Li2Mn3TeO8 (P63mc)

The starting structure is Materials Project mp-753235.

Method
VASP relaxed the atoms and the lattice in PBE+U, with PBE PAW potentials (Li_sv, O, Mn_pv, Te), a 520 eV cutoff, Gaussian smearing of 0.05 eV, U = 3.9 eV on Mn d and 4×4×2 k-points along the computed cell's own vectors. r2SCAN was run once at that geometry, with no U, from the same starting spins. The spins are collinear and spin–orbit coupling is left out, so no moment has an orbital part. An atom's moment is the part within a sphere round it, so the atoms' moments needn't add up to the cell's. In a test, such moments on V to Ni lay typically 0.2 to 0.4 μB from measured ordered moments. In a test, a search of spin orders like the one below ended with antiparallel spins for three in four known antiferromagnets, and with parallel ones for seven in eight ferromagnets.

Computing times, on virtual CPUs of a shared Intel Xeon server
Method | k-points | Work | Runs | Total CPU time
PBE+U (VASP) | 4×4×2 | 1 cell of 28 atoms, relaxed | 6 | 2 h
r2SCAN (VASP) | 4×4×2 | 1 cell of 28 atoms, fixed geometry | 1 | 60 min
A total includes any relaxation, mostly from another method's geometry, and further runs for band edges, spin states, other properties or references, whose cells and meshes can differ.

The PBE+U formation energy is against the pure elements, each relaxed by the same method but with no U on Mn. It includes the fitted corrections of Wang et al. (2021) that the Materials Project uses: −0.687 eV for each O and −1.668 eV for each Mn. In a test on known compounds, such values lay typically 0.05 eV per atom from measured enthalpies, and over 0.18 in one case of ten. It doesn't show whether the crystal is stable against other compounds.

Structure
The crystal is hexagonal (P63mc). Its 28-atom cell in JSON:
{"lattice_angstrom": [[6.0578, 0.0, 0.0], [-3.0289, 5.2462, 0.0], [0.0, 0.0, 9.8872]], "species": ["Li", "Li", "Li", "Li", "O", "O", "O", "O", "O", "O", "O", "O", "O", "O", "O", "O", "O", "O", "O", "O", "Mn", "Mn", "Mn", "Mn", "Mn", "Mn", "Te", "Te"], "fractional": [[0.6667, 0.3333, 0.4129], [0.0, 0.0, 0.4813], [0.0, 0.0, 0.9813], [0.3333, 0.6667, 0.9129], [0.8274, 0.6548, 0.0892], [0.5189, 0.4811, 0.857], [0.6667, 0.3333, 0.6143], [0.0, 0.0, 0.7905], [0.0, 0.0, 0.2905], [0.3452, 0.1726, 0.0892], [0.9623, 0.4811, 0.857], [0.5189, 0.0377, 0.857], [0.1726, 0.8274, 0.5892], [0.8274, 0.1726, 0.0892], [0.4811, 0.9623, 0.357], [0.0377, 0.5189, 0.357], [0.3333, 0.6667, 0.1143], [0.6548, 0.8274, 0.5892], [0.4811, 0.5189, 0.357], [0.1726, 0.3452, 0.5892], [0.8295, 0.659, 0.7111], [0.341, 0.1705, 0.7111], [0.8295, 0.1705, 0.7111], [0.1705, 0.8295, 0.2111], [0.659, 0.8295, 0.2111], [0.1705, 0.341, 0.2111], [0.6667, 0.3333, 0.9829], [0.3333, 0.6667, 0.4829]]}

Spin moments in μB, in the same order of atoms:
PBE+U: 0.00 0.00 0.00 0.00 0.02 0.04 −0.10 −0.11 −0.11 0.02 0.04 0.04 0.02 0.02 0.04 0.04 −0.10 0.02 0.04 0.02 4.17 4.17 4.17 4.17 4.17 4.17 0.06 0.06
r2SCAN: 0.00 0.00 0.00 0.00 0.06 0.08 −0.02 −0.05 −0.05 0.06 0.08 0.08 0.06 0.06 0.08 0.08 −0.02 0.06 0.08 0.06 4.03 4.03 4.03 4.03 4.03 4.03 0.07 0.07

Results
Property | Method and value
Net spin moment of the 28-atom cell | PBE+U gives 26.00 μB, r2SCAN gives 26.00 μB
Formation energy | PBE+U gives −2.007 eV/atom
Volume | PBE+U gives 11.22 Å³ per atom

In PBE+U the state given has parallel spins, and a gap at the computed k-points. Its spins started with sizes of 5 μB on Mn. The crystal was first relaxed from a start with parallel spins, and two other patterns of signs were then tried at that geometry. The first state is the one given. The nearest other had antiparallel spins that cancel, and lay 3 meV per atom of Mn above it. So small a difference leaves the true order open. The relaxation kept the symmetry of the atoms and their starting spins. Any distortions of under 0.02 Å were then averaged out.